Relaxed structures from a DFT study of Sn on Sr's site in SrTiO3 (Pm-3m)

They can include metastable forms and reference structures, such as a clean host or a free molecule. Learned potentials proposed many of the starting structures, and made any amorphous part.

A periodic cell (O36SnSr11Ti12, charge +2), relaxed in r2SCAN:
60
Lattice="3.9067 7.8133 3.9067 3.9067 3.9067 -7.8133 -3.9067 7.8133 -3.9067" pbc="T T T"
Ti 1.956 9.677 -9.729
Ti 1.923 13.765 -9.699
O 1.951 7.803 -9.524
O 1.96 15.637 -9.509
Sr 3.899 7.788 -7.793
O 1.962 9.994 -7.845
O 1.98 13.42 -7.842
Sr 3.918 15.639 -7.791
Sr -0.004 11.706 -7.667
Sn 3.566 3.893 -7.09
O 1.928 7.805 -6.138
O 1.933 15.623 -6.127
O -0.014 9.785 -5.885
O 3.89 17.569 -5.901
O 3.883 5.893 -5.82
Ti 1.869 5.967 -5.756
Ti -2.02 9.733 -5.768
Ti 1.912 9.776 -5.826
Ti 1.966 13.646 -5.815
O 3.947 13.674 -5.779
O -1.952 7.806 -5.716
O 3.937 9.749 -5.748
O 1.966 11.705 -5.694
O 2.086 3.911 -5.618
O 1.934 13.85 -3.96
O 1.86 6.101 -3.916
Sr -0.135 7.83 -3.871
Sr 3.839 7.799 -3.868
O 1.893 9.544 -3.931
O -1.962 10.023 -3.927
O 6.145 10.253 -3.919
Sr -0.012 11.727 -3.908
Sr 3.877 11.725 -3.896
O 6.19 13.193 -3.911
Sr 3.85 15.629 -3.873
O 1.935 17.36 -3.939
O -2.35 7.819 -2.428
O 1.896 3.949 -2.156
O 1.911 11.682 -2.173
O 0.004 13.616 -2.053
O 3.931 13.629 -2.081
O 3.892 5.834 -1.983
O -0.058 6.002 -1.961
O -0.051 9.636 -1.976
Ti 1.903 9.755 -1.962
O 3.935 9.812 -2.049
Ti 1.941 5.85 -1.911
Ti 5.796 9.653 -1.851
Ti 1.874 13.665 -1.899
O 2.025 7.825 -1.769
O 1.901 5.662 0.006
Sr 0.008 7.804 0.007
Sr 3.899 7.768 0.039
O 1.927 9.966 -0.016
Sr 3.913 11.696 -0.015
O 2 13.405 -0.046
O 1.927 7.809 1.637
O 3.91 9.819 1.83
Ti 1.947 5.917 1.944
Ti 1.988 9.697 1.905

A periodic cell (O78SnSr25Ti26), relaxed in r2SCAN:
130
Lattice="11.72 3.9067 0 0 11.72 -3.9067 3.9067 0 11.72" pbc="T T T"
O 5.879 13.677 -3.893
O 1.902 11.718 -2.007
O 0.018 5.868 -1.944
O 1.979 7.816 -1.929
O 5.853 7.823 -1.94
Ti 1.987 9.745 -1.915
O 3.913 9.796 -1.934
Ti 5.885 9.774 -1.934
O 7.823 9.765 -1.939
Ti 9.788 9.774 -1.94
O 5.87 11.725 -1.94
O 9.767 11.716 -1.929
O 11.726 13.635 -1.916
O 7.817 13.669 -1.924
Ti 9.809 13.689 -1.945
O 1.905 1.901 0.005
Sr 3.944 3.923 0.002
Sr 7.86 3.913 0.014
O 1.964 5.856 0.013
O 5.878 5.861 0.014
O 9.731 5.894 0.008
Sr 3.932 7.82 0.02
Sr 7.828 7.824 0.011
Sr 11.735 7.832 0.014
O 1.975 9.796 0.006
O 5.873 9.773 0.014
O 9.786 9.76 0.016
Sr 3.941 11.715 0.039
Sr 7.838 11.723 0.012
Sr 11.726 11.727 0.019
O 9.772 13.666 0.015
Sn 0.268 0.228 0.261
O 3.907 1.941 1.947
O 11.726 5.805 1.91
O 1.969 7.817 1.943
Ti 2.025 2.014 2.027
Ti 5.913 1.956 1.962
O 1.951 3.899 1.952
O 5.867 3.907 1.964
O 9.738 3.903 1.996
Ti 1.963 5.896 1.966
O 3.916 5.854 1.959
Ti 5.868 5.865 1.969
O 7.823 5.868 1.979
Ti 9.759 5.87 1.984
O 5.867 7.812 1.96
O 9.8 7.809 1.977
Ti 1.969 9.788 1.997
O 3.921 9.771 1.969
Ti 5.877 9.77 1.984
O 7.833 9.759 1.961
Ti 9.781 9.771 1.971
O 11.736 9.77 1.967
O 5.876 11.723 1.968
O 9.779 11.719 1.971
Ti 9.778 13.678 1.963
O 11.731 13.675 1.956
O 1.956 1.936 3.907
O 5.853 1.957 3.918
Sr 3.94 3.935 3.945
Sr 7.827 3.908 3.928
Sr 11.737 3.911 3.945
O 1.97 5.858 3.909
O 5.865 5.857 3.919
O 9.798 5.87 3.916
Sr 3.923 7.825 3.929
Sr 7.819 7.824 3.933
Sr 11.727 7.835 3.943
O 5.89 9.758 3.913
O 9.783 9.765 3.921
Sr 7.834 11.719 3.921
Sr 11.739 11.737 3.934
O 9.763 13.679 3.918
O 13.672 13.658 3.906
Sr 3.928 11.725 3.956
O 3.915 9.708 5.809
O 5.902 11.716 5.832
O 1.966 0.007 5.879
O 3.918 1.953 5.873
Ti 5.874 1.96 5.867
O 7.823 1.956 5.862
O 5.871 3.909 5.873
O 9.781 3.909 5.866
O 3.922 5.866 5.876
Ti 5.876 5.876 5.877
O 7.831 5.855 5.862
Ti 9.782 5.865 5.883
O 11.734 5.863 5.869
Ti 13.689 5.876 5.918
O 5.886 7.807 5.865
O 9.78 7.814 5.875
O 13.69 7.815 5.851
Ti 5.868 9.783 5.897
O 7.83 9.758 5.867
Ti 9.776 9.771 5.877
O 11.73 9.762 5.871
Ti 13.687 9.792 5.874
O 9.765 11.722 5.873
O 13.672 11.713 5.855
Ti 9.807 13.679 5.872
O 11.722 13.66 5.855
Ti 13.723 13.71 5.91
O 5.883 1.963 7.824
Sr 3.919 3.923 7.828
Sr 7.835 3.913 7.824
Sr 11.735 3.911 7.837
O 5.881 5.863 7.831
O 9.772 5.861 7.824
O 13.676 5.883 7.818
Sr 3.924 7.842 7.829
Sr 7.836 7.816 7.827
Sr 11.74 7.82 7.836
O 5.897 9.73 7.82
O 9.775 9.771 7.829
O 13.686 9.77 7.823
Sr 7.849 11.725 7.827
Sr 11.745 11.722 7.822
O 13.62 13.616 7.821
O 3.912 1.985 9.734
O 13.619 3.908 9.71
Ti 5.894 1.963 9.757
O 7.82 1.97 9.801
O 5.875 3.907 9.793
O 9.787 3.913 9.781
Ti 5.884 5.859 9.784
O 7.828 5.857 9.786
Ti 9.798 5.867 9.784
O 11.725 5.887 9.766
Ti 13.712 5.859 9.811
O 13.684 7.822 9.772

A periodic cell (O78SnSr25Ti26), relaxed in r2SCAN:
130
Lattice="11.72 3.9067 0 0 11.72 -3.9067 3.9067 0 11.72" pbc="T T T"
Ti 1.899 9.779 -1.979
Ti 5.816 9.766 -1.95
O 7.792 9.774 -1.953
Ti 9.731 9.772 -1.952
O 5.84 11.721 -1.955
O 9.737 11.726 -1.97
O 7.801 13.684 -1.973
O 1.94 7.805 -1.938
O 3.895 9.747 -1.943
O 11.693 9.762 -1.947
O 1.994 11.72 -1.889
O 11.71 13.626 -1.894
Ti 9.716 13.651 -1.92
O 1.987 2.01 0.004
O 5.831 1.953 0
Sr 3.864 3.906 0.002
Sr 7.733 3.903 0.003
Sn 11.273 3.903 -0.019
O 9.81 5.816 0.004
O 1.934 5.857 0.008
O 5.832 5.859 0
Sr 3.872 7.821 -0.006
Sr 7.767 7.829 0.002
Sr 11.695 7.804 0.001
O 1.953 9.751 0.014
O 5.839 9.765 0.004
O 9.745 9.779 -0.003
Sr 3.882 11.714 0
Sr 7.768 11.717 0.01
Sr 11.708 11.715 0.002
O 9.724 13.69 -0.003
Ti 1.896 1.93 1.931
O 9.798 3.909 1.915
O 7.8 5.85 1.932
O 5.848 7.811 1.949
O 9.731 7.813 1.932
Ti 1.927 9.759 1.927
O 7.793 9.773 1.948
O 9.748 11.724 1.947
O 11.695 13.674 1.938
O 3.894 1.966 1.968
Ti 5.803 1.951 1.96
O 1.949 3.915 1.976
O 5.844 3.909 1.951
Ti 1.924 5.846 1.958
O 3.887 5.868 1.961
Ti 5.82 5.862 1.956
Ti 9.719 5.895 1.983
O 11.709 5.913 2.015
O 1.926 7.812 1.975
O 3.884 9.762 1.976
Ti 5.832 9.769 1.967
Ti 9.738 9.784 1.952
O 11.696 9.76 1.953
O 5.837 11.72 1.958
Ti 9.741 13.682 1.969
O 1.952 1.967 3.92
O 5.85 1.952 3.908
Sr 3.879 3.899 3.905
Sr 7.767 3.906 3.92
Sr 11.691 3.904 3.888
O 9.721 5.846 3.903
O 5.851 5.859 3.901
Sr 3.887 7.809 3.904
Sr 7.771 7.833 3.923
Sr 11.701 7.819 3.912
O 5.857 9.757 3.901
O 9.752 9.763 3.899
O 13.648 9.772 3.919
Sr 3.878 11.718 3.915
Sr 7.779 11.722 3.912
Sr 11.687 11.708 3.903
O 9.765 13.673 3.906
O 13.626 13.691 3.918
Ti 13.649 5.848 5.832
O 11.696 5.859 5.844
O 5.86 7.809 5.846
O 3.896 9.714 5.812
O 7.802 9.764 5.849
O 5.889 11.724 5.806
Ti 13.621 13.639 5.826
O 3.883 1.95 5.879
Ti 5.834 1.959 5.876
O 7.794 1.956 5.866
O 5.832 3.91 5.851
O 9.75 3.906 5.865
O 13.65 3.905 5.859
O 7.793 5.849 5.872
O 3.883 5.875 5.856
Ti 5.835 5.876 5.861
Ti 9.74 5.861 5.87
O 9.746 7.808 5.853
O 13.656 7.812 5.879
Ti 13.644 9.748 5.865
Ti 5.806 9.789 5.875
Ti 9.725 9.766 5.86
O 11.699 9.758 5.866
O 9.76 11.722 5.855
O 13.631 11.725 5.888
Ti 9.713 13.674 5.868
O 11.709 13.697 5.886
O 5.853 1.969 7.808
Sr 3.896 3.915 7.807
Sr 7.772 3.904 7.824
Sr 11.684 3.905 7.803
O 13.626 5.84 7.823
O 5.83 5.868 7.812
O 9.763 5.859 7.815
Sr 3.88 7.826 7.813
Sr 7.779 7.817 7.814
Sr 11.681 7.822 7.804
O 5.895 9.712 7.815
O 9.744 9.764 7.811
O 13.655 9.758 7.822
Sr 7.749 11.717 7.813
Sr 11.669 11.709 7.815
O 13.718 13.724 7.818
O 3.894 2.01 9.718
Ti 13.625 5.891 9.731
Ti 5.801 1.942 9.784
O 7.802 1.959 9.754
O 5.857 3.917 9.759
O 9.746 3.908 9.765
O 13.724 3.908 9.822
O 11.71 5.836 9.794
Ti 5.828 5.862 9.768
O 7.797 5.868 9.762
Ti 9.727 5.861 9.773
O 9.77 7.808 9.766
O 13.632 7.81 9.788

A periodic cell (O36SnSr11Ti12, charge +2), relaxed in HSE06:
60
Lattice="3.9067 7.8133 3.9067 3.9067 3.9067 -7.8133 -3.9067 7.8133 -3.9067" pbc="T T T"
Ti 1.84 9.817 -9.74
O 0.035 9.634 -9.485
O 1.921 11.771 -9.533
O 1.829 6.146 -7.79
O 2.108 9.676 -7.787
Sr -0.04 11.698 -7.85
O 1.902 13.808 -7.767
O 2.455 3.972 -6.372
Ti 1.973 5.899 -5.972
O -1.665 7.84 -5.985
Ti 1.86 13.613 -5.955
O 3.974 6.103 -5.91
Ti 1.92 9.752 -5.88
O 0.035 9.909 -5.946
O 2.074 11.739 -5.936
Ti 5.77 13.698 -5.884
O 3.958 13.755 -5.939
Ti -1.939 9.668 -5.833
O 0.011 13.568 -5.785
O 1.87 15.667 -5.768
O 0.037 5.699 -5.725
O 1.866 7.835 -5.707
O 3.935 9.665 -5.73
O 5.782 11.721 -5.555
Sn 7.457 11.372 -4.26
Sr -0.026 11.694 -3.952
O 1.801 2.105 -3.875
O 2.067 5.675 -3.935
Sr -0.022 7.805 -3.934
Sr 3.861 7.789 -3.926
O -1.704 9.715 -3.851
O 6.163 9.684 -3.905
O 1.886 9.907 -3.863
Sr 3.855 11.706 -3.935
O 2.022 13.59 -3.861
Sr 3.888 15.62 -3.918
O -2.478 6.353 -3.848
O -0.014 5.983 -2.158
O -1.789 3.932 -2.123
Ti 1.848 5.788 -2.065
O 2.082 7.833 -2.06
O 4.018 9.968 -2.071
O -0.004 13.989 -2.053
Ti -2.017 9.719 -2.024
Ti 1.9 9.727 -1.979
O -1.77 11.763 -2.035
Ti 1.965 13.664 -2.049
Ti 5.837 9.685 -1.944
O 1.777 3.886 -1.837
O 0.089 9.706 -1.788
O 1.854 11.814 -1.744
O 0.075 1.448 -1.46
Sr -0.038 3.879 -0.055
Sr 3.869 7.769 -0.082
O 1.826 5.971 -0.005
Sr -0.032 7.798 -0.042
Sr -0.027 11.676 -0.028
Sr 3.881 11.698 -0.03
O 2.17 9.633 0.087
Ti 1.868 5.759 1.835

A periodic cell (O36SnSr11Ti12, charge +1, net moment 1 μB), relaxed in HSE06:
60
Lattice="3.9067 7.8133 3.9067 3.9067 3.9067 -7.8133 -3.9067 7.8133 -3.9067" pbc="T T T"
Ti 1.888 13.634 -9.831
O 1.924 11.737 -9.628
Sr -0.05 11.717 -7.878
Sr 3.861 15.658 -7.853
O 2.001 5.958 -7.79
O 2.01 9.702 -7.772
O 1.982 13.766 -7.774
O 2.236 3.923 -6.103
Ti 1.919 5.906 -5.894
O -1.674 7.846 -5.919
Ti -1.972 9.713 -5.855
Ti 5.775 9.679 -5.916
Ti 1.899 9.781 -5.93
O 0.038 9.928 -5.885
O 2.112 11.74 -5.885
O 0.032 13.559 -5.864
Ti 1.881 13.659 -5.928
Ti 5.769 13.769 -5.914
O 3.976 6.06 -5.822
O 1.844 7.812 -5.763
O 3.945 9.627 -5.844
O 3.936 13.833 -5.841
O 1.843 15.663 -5.777
O 3.97 17.426 -5.79
O 5.735 11.734 -5.613
Sn 7.262 11.69 -4.193
Sr -0.016 11.697 -3.956
O 1.919 2.078 -3.886
O 1.971 5.742 -3.91
O -1.835 5.902 -3.855
Sr -0.026 7.821 -3.908
Sr 3.858 7.809 -3.91
O 5.937 9.721 -3.886
O -1.819 9.759 -3.868
O 1.957 9.843 -3.876
Sr 3.799 11.728 -3.904
Sr 3.885 15.641 -3.929
O 1.915 13.647 -3.847
O -1.751 3.89 -1.993
Ti 1.89 5.824 -1.985
Ti -2.026 5.919 -2.025
O 2.106 7.827 -2.02
Ti 1.889 9.748 -2
Ti 5.793 9.736 -1.96
O 3.955 9.952 -1.958
O -1.741 11.762 -1.994
O 3.959 13.519 -1.958
Ti 1.944 13.697 -1.973
O 0.063 5.992 -1.903
O 0.057 9.666 -1.877
O 1.817 11.773 -1.866
O 1.829 3.906 -1.844
O 0.04 14.022 -1.769
Sr -0.042 3.884 -0.045
Sr -0.026 7.816 -0.03
Sr 3.877 7.805 -0.033
Sr 3.862 11.746 -0.022
O 2.022 5.967 0.051
O 2.029 9.684 0.057
O 3.947 9.458 2.13

A periodic cell (O36SnSr11Ti12), relaxed in HSE06:
60
Lattice="3.9067 7.8133 3.9067 3.9067 3.9067 -7.8133 -3.9067 7.8133 -3.9067" pbc="T T T"
Ti 1.886 13.63 -9.833
O 0.042 9.685 -9.697
O 1.973 11.742 -9.632
Sr -0.045 11.717 -7.859
O 1.963 5.963 -7.769
O 1.985 9.711 -7.773
Sr 3.868 11.721 -7.848
O 1.996 13.76 -7.777
Ti 1.941 5.843 -5.918
O -1.818 7.842 -5.886
Ti -2.002 9.742 -5.88
Ti 1.9 9.75 -5.916
O 2.05 11.744 -5.886
O 0.033 13.628 -5.855
Ti 1.901 13.66 -5.923
Ti 5.797 13.737 -5.918
O 2.001 3.934 -5.834
O 3.945 5.995 -5.777
O 1.908 7.837 -5.76
O 3.953 9.72 -5.838
O 0.036 9.866 -5.845
O 3.942 13.747 -5.827
O 1.913 15.65 -5.779
O 5.877 11.743 -5.698
O 1.978 2.019 -3.87
O 1.949 5.84 -3.871
O -1.854 5.881 -3.858
Sr -0.033 7.808 -3.945
Sr 3.858 7.809 -3.917
O -1.873 9.795 -3.865
O 1.982 9.845 -3.87
O 5.912 9.768 -3.859
Sr -0.021 11.707 -3.95
Sr 3.867 11.717 -3.946
O 1.951 13.635 -3.865
Sr 3.873 15.634 -3.926
O -1.848 3.904 -1.971
Ti 1.894 5.843 -2.004
Ti -2.017 5.897 -2.017
O 2.042 7.836 -1.978
Ti 1.892 9.751 -2.005
Ti 5.809 9.762 -1.955
O -1.835 11.76 -1.961
Ti 1.967 13.661 -2
O 0.037 1.903 -1.941
O 1.916 3.93 -1.878
O 0.039 5.935 -1.894
O 0.036 9.725 -1.924
O 3.936 9.842 -1.922
O 1.913 11.746 -1.87
O 3.934 13.629 -1.948
O 0.044 13.818 -1.862
Sr -0.046 3.881 -0.053
O 2.002 5.943 0.045
Sr 3.876 7.811 -0.049
O 1.964 9.716 0.043
Sr -0.041 11.732 -0.043
Sr 3.892 11.73 -0.032
Ti 1.888 5.797 1.888
Sn 3.63 7.68 3.598

A periodic cell (O36SnSr11Ti12, charge +2), relaxed in DD-RSH-CAM:
60
Lattice="3.9067 7.8133 3.9067 3.9067 3.9067 -7.8133 -3.9067 7.8133 -3.9067" pbc="T T T"
Ti 1.837 9.83 -9.744
O 0.034 9.642 -9.48
O 1.922 11.771 -9.535
O 1.836 6.15 -7.791
O 2.09 9.69 -7.785
Sr -0.042 11.695 -7.844
O 1.903 13.795 -7.772
O 2.449 3.983 -6.378
Ti 1.984 5.898 -5.975
O -1.66 7.839 -5.979
Ti 1.863 13.612 -5.953
O 3.976 6.099 -5.909
Ti 1.919 9.751 -5.884
O 0.032 9.895 -5.933
O 2.059 11.738 -5.929
O 3.957 13.745 -5.928
Ti 5.766 13.705 -5.878
Ti -1.94 9.658 -5.823
O 0.012 13.574 -5.796
O 1.882 15.665 -5.779
O 0.046 5.706 -5.736
O 1.879 7.838 -5.723
O 3.932 9.673 -5.733
O 5.787 11.723 -5.549
Sn 7.453 11.366 -4.266
Sr -0.025 11.688 -3.957
O 1.806 2.095 -3.871
O 2.06 5.683 -3.928
Sr -0.012 7.802 -3.934
Sr 3.858 7.781 -3.928
O -1.707 9.719 -3.852
O 6.172 9.689 -3.9
O 1.892 9.901 -3.863
Sr 3.855 11.7 -3.934
O 2.014 13.604 -3.864
Sr 3.893 15.623 -3.916
O -2.483 6.348 -3.837
O -1.798 3.936 -2.117
Ti 1.854 5.781 -2.058
O -0.008 5.976 -2.148
O 2.072 7.84 -2.052
O 4.014 9.959 -2.062
Ti 1.974 13.668 -2.051
Ti -2.013 9.725 -2.017
Ti 1.896 9.718 -1.989
O -1.778 11.761 -2.035
O -0.001 13.992 -2.047
Ti 5.845 9.679 -1.935
O 1.779 3.894 -1.848
O 0.086 9.707 -1.798
O 1.862 11.817 -1.755
O 0.082 1.443 -1.465
Sr -0.042 3.885 -0.056
Sr 3.862 7.77 -0.086
O 1.833 5.968 -0.001
Sr -0.039 7.8 -0.042
Sr -0.024 11.671 -0.037
Sr 3.875 11.693 -0.037
O 2.159 9.643 0.084
Ti 1.861 5.757 1.835

A periodic cell (O36SnSr11Ti12, charge +1, net moment 1 μB), relaxed in DD-RSH-CAM:
60
Lattice="3.9067 7.8133 3.9067 3.9067 3.9067 -7.8133 -3.9067 7.8133 -3.9067" pbc="T T T"
Ti 1.897 13.635 -9.821
O 1.938 11.736 -9.645
Sr -0.041 11.717 -7.875
Sr 3.863 15.661 -7.855
O 2.003 5.941 -7.795
O 2.001 9.714 -7.772
O 1.979 13.751 -7.772
O 2.212 3.922 -6.1
Ti 1.936 5.906 -5.89
O -1.691 7.843 -5.915
Ti 5.772 9.679 -5.914
Ti 1.906 9.779 -5.919
O 0.036 9.909 -5.878
O 2.089 11.739 -5.878
O 0.028 13.576 -5.863
Ti 1.889 13.662 -5.914
Ti 5.77 13.769 -5.91
O 3.973 6.044 -5.819
O 1.859 7.811 -5.782
O 3.941 9.642 -5.849
Ti -1.963 9.718 -5.841
O 3.934 13.818 -5.841
O 1.854 15.663 -5.795
O 3.97 17.438 -5.794
O 5.744 11.734 -5.624
Sn 7.245 11.684 -4.209
O 1.928 2.062 -3.892
O 1.97 5.756 -3.912
O -1.835 5.889 -3.859
Sr -0.021 7.822 -3.904
Sr 3.861 7.806 -3.903
O 5.934 9.739 -3.89
O -1.826 9.77 -3.869
O 1.957 9.833 -3.878
Sr -0.01 11.697 -3.949
Sr 3.795 11.73 -3.896
Sr 3.885 15.645 -3.922
O 1.918 13.654 -3.85
O -1.774 3.886 -1.988
Ti 1.9 5.828 -1.981
Ti -2.014 5.918 -2.016
O 2.083 7.827 -2.011
Ti 5.809 9.737 -1.953
Ti 1.899 9.757 -1.992
O 3.955 9.928 -1.958
O -1.766 11.765 -1.985
O 3.96 13.537 -1.959
Ti 1.958 13.71 -1.958
O 1.841 3.905 -1.859
O 0.062 5.973 -1.907
O 0.055 9.683 -1.887
O 1.832 11.771 -1.879
O 0.035 14.011 -1.774
Sr -0.041 3.881 -0.049
Sr -0.033 7.818 -0.038
Sr 3.883 7.808 -0.033
Sr 3.867 11.747 -0.022
O 2.014 5.953 0.051
O 2.016 9.695 0.057
O 3.944 9.468 2.12

A periodic cell (O36SnSr11Ti12), relaxed in DD-RSH-CAM:
60
Lattice="3.9067 7.8133 3.9067 3.9067 3.9067 -7.8133 -3.9067 7.8133 -3.9067" pbc="T T T"
O 0.043 9.722 -9.679
O 2.006 11.742 -9.663
Sr -0.042 11.714 -7.851
Sr 3.865 15.629 -7.852
O 1.945 5.936 -7.768
O 1.999 9.744 -7.771
O 1.984 13.723 -7.776
Ti 1.945 5.842 -5.916
O -1.856 7.843 -5.871
Ti -2.002 9.747 -5.877
Ti 5.787 9.701 -5.929
O 0.035 9.826 -5.852
Ti 1.9 9.751 -5.913
O 2.013 11.745 -5.858
Ti 1.905 13.665 -5.919
Ti 5.802 13.737 -5.915
O 1.966 3.936 -5.795
O 0.022 5.854 -5.839
O 3.941 5.962 -5.785
O 1.942 7.839 -5.791
O 3.949 9.761 -5.821
O 0.033 13.668 -5.842
O 3.942 13.705 -5.838
O 1.949 15.652 -5.809
O 5.916 11.742 -5.736
Sr -0.017 11.702 -3.958
O 1.967 1.991 -3.875
O -1.871 5.859 -3.856
O 1.961 5.87 -3.868
Sr -0.033 7.806 -3.946
Sr 3.855 7.8 -3.917
O -1.869 9.822 -3.867
O 1.968 9.815 -3.87
O 5.934 9.811 -3.862
Sr 3.866 11.714 -3.941
O 1.966 13.664 -3.865
Sr 3.876 15.638 -3.927
Ti 1.899 5.845 -2.003
Ti -2.011 5.896 -2.011
Ti -2.016 9.723 -2.019
Ti 1.899 9.756 -1.999
Ti 1.977 13.663 -1.996
O 0.038 1.958 -1.942
O -1.89 3.905 -1.94
O 1.954 3.933 -1.913
O 0.04 5.896 -1.905
O 2.003 7.839 -1.949
O 0.038 9.764 -1.914
O 3.941 9.803 -1.936
Ti 5.816 9.766 -1.948
O 1.943 11.748 -1.903
O -1.874 11.762 -1.93
O 0.039 13.786 -1.868
Sr -0.05 3.879 -0.054
Sr 3.873 7.813 -0.057
O 1.991 5.909 0.045
Sr -0.041 7.817 -0.043
O 1.973 9.75 0.041
Sr 3.886 11.732 -0.033
Sn 3.633 7.626 3.587

A periodic cell (O36SnSr11Ti12, charge +1, atomic moments summing to 0.8 μB), relaxed in r2SCAN:
60
Lattice="3.9067 7.8133 3.9067 3.9067 3.9067 -7.8133 -3.9067 7.8133 -3.9067" pbc="T T T"
Ti 1.923 9.791 -9.758
O 1.95 11.746 -9.652
O 0.022 9.689 -9.486
Sr 0.007 7.808 -7.804
O 2.152 9.735 -7.785
Sr 0.013 11.734 -7.844
O 1.839 13.7 -7.785
O 0.008 9.865 -5.999
O 3.936 13.749 -5.991
Ti 2.016 5.826 -5.914
O 3.929 6.008 -5.928
Ti 1.947 9.74 -5.873
Ti -1.923 9.759 -5.87
O 2.052 11.73 -5.854
Ti 1.934 13.652 -5.914
O 1.907 15.657 -5.879
O 1.998 3.936 -5.765
O -1.846 7.826 -5.808
O 1.875 7.836 -5.798
O 5.802 11.727 -5.796
O -0.002 5.804 -5.663
O 0.004 13.598 -5.713
O 3.931 9.694 -5.646
O 2.106 5.871 -3.876
Sr 0.001 7.812 -3.916
Sr 3.889 7.781 -3.902
O -1.742 9.826 -3.866
O 1.814 9.812 -3.883
O 6.21 9.919 -3.883
Sr 0.017 11.725 -3.916
Sr 3.946 11.705 -3.935
O 2.118 13.681 -3.888
O 5.687 13.749 -3.871
O -0.01 5.948 -2.132
O 3.941 9.841 -2.126
O 0.012 13.911 -2.103
O -1.814 3.917 -1.996
Ti 1.919 5.843 -2.013
Ti -1.959 9.726 -2
Ti 1.943 9.745 -1.976
Ti 2.052 13.636 -2.019
O 1.818 3.894 -1.938
O 2.032 7.821 -1.937
Ti 5.888 9.78 -1.947
O -1.813 11.763 -1.887
O 1.879 11.758 -1.879
O 0.032 9.72 -1.779
O 0.016 1.696 -1.675
Sn -0.022 15.334 -0.521
Sr 3.919 7.824 -0.102
Sr -0.018 3.845 -0.041
O 1.785 5.853 0.015
Sr -0.009 7.815 -0.028
O 2.161 9.753 0.027
O 5.688 9.763 0.038
Sr -0.001 11.701 -0.005
Sr 3.933 11.708 -0.031
O 1.626 13.835 0.023
Ti 1.88 5.805 1.872
Ti 1.922 9.773 1.918
